Relaxed structures: W3Mo2

Films of W3Mo2 with (001) faces were cut to different thicknesses. Each has the bulk's composition, and bare surfaces. Indices refer to the conventional cell of the ordered crystal (C2/m). On the cubic axes of the simpler crystal in which Mo and W aren't told apart, (001) is of the type {310}. The in-plane lattice was held at the bulk's, and all atoms relaxed.

W3Mo2 (C2/m), relaxed in PBEsol (GPAW):
{"group": "C2/m", "cell": {"a": 9.945, "b": 3.142, "c": 7.033, "beta": 134.99}, "sites": [["Mo", "4i", 0.2002, 0.5, 0.6002], ["W", "2b", 0, 0.5, 0], ["W", "4i", 0.1, 0, 0.7995]]}

The (001) surface of W3Mo2 (C2/m), 5.0 Å film, relaxed in PBEsol (GPAW):
5
Lattice="3.1416 0 0 -1.5708 4.9725 0 0 0 16.9797" pbc="T T F"
Mo 0 3.913 6.675
W 1.571 2.045 7.487
W 0 0 8.49
W 0 2.928 9.493
Mo 1.571 1.06 10.304

The (001) surface of W3Mo2 (C2/m), 10.0 Å film, relaxed in PBEsol (GPAW):
10
Lattice="3.1416 0 0 -1.5708 4.9725 0 0 0 21.9563" pbc="T T F"
Mo 0 3.91 6.696
W 1.571 2.027 7.502
W 0 0.01 8.473
W 0 2.974 9.505
Mo 1.571 0.986 10.472
Mo 1.571 3.987 11.484
W 0 1.998 12.452
W 0 4.963 13.484
W 1.571 2.946 14.454
Mo 0 1.063 15.26

The (001) surface of W3Mo2 (C2/m), 14.9 Å film, relaxed in PBEsol (GPAW):
15
Lattice="3.1416 0 0 -1.5708 4.9725 0 0 0 26.9329" pbc="T T F"
Mo 0 3.918 6.692
W 1.571 2.035 7.508
W 0 0.005 8.47
W 0 2.965 9.501
Mo 1.571 0.972 10.476
Mo 1.571 3.968 11.482
W 0 1.988 12.466
W 1.571 0 13.466
W 1.571 2.985 14.467
Mo 0 1.006 15.451
Mo 0 4.001 16.457
W 1.571 2.008 17.432
W 1.571 4.968 18.463
W 0 2.938 19.425
Mo 1.571 1.055 20.241
